Crystal record: La2TiVS6 (Fm-3m)

La2TiVS6 was built from La2TiFeS6 (Fm-3m; itself made from La2CoTiO6 by substitution) by replacing Fe by V.

VASP relaxed the cell in PBEsol, with PBE PAW potentials (S, Ti_sv, V_sv, La), a 500 eV cutoff, Gaussian smearing of 0.1 eV. A copy was also relaxed with the machine-learned potential SevenNet-l3i5.

Computing times, on virtual CPUs of a shared server
Method | k-points | One run
PBEsol (VASP) | 6×6×6 | 3.2 min on 2 CPUs
SevenNet-l3i5 | n/a | under 1 s on 1 CPU
One run is the wall time to compute the 10-atom cell from scratch, at fixed geometry with those k-points, plus any analysis of its bands, orbitals and charges, which differs between methods.

A machine-learned potential finds that this structure, once disturbed, distorts and gains at least 206 meV per atom. The density of states is a broadened average over interpolated bands, and can be 20% or more from the value at the Fermi level itself. The formation energy's elemental references include the S8 molecule. The spins were started parallel, and another order may lie lower.

Cubic, Fm-3m (No. 225), with a = 9.225 Å
S 24e (0, 0, 0.252)
Ti 4a (0, 0, 0)
V 4b (0, 0, 1/2)
La 8c (1/4, 1/4, 1/4)

At 0 K, SevenNet-l3i5 finds it unstable, with imaginary vibration at the zone centre (down to 158i cm⁻¹).

Property | PBEsol | SevenNet-l3i5
Formation energy (eV/atom) | −1.550 | −1.517
Spin moment per atom (μB) | 0.13 | n/a
Volume per atom (Å³) | 19.63 | 20.65
Density of states at E_F (states/eV per atom) | 0.46 | n/a

It has no band gap in PBEsol.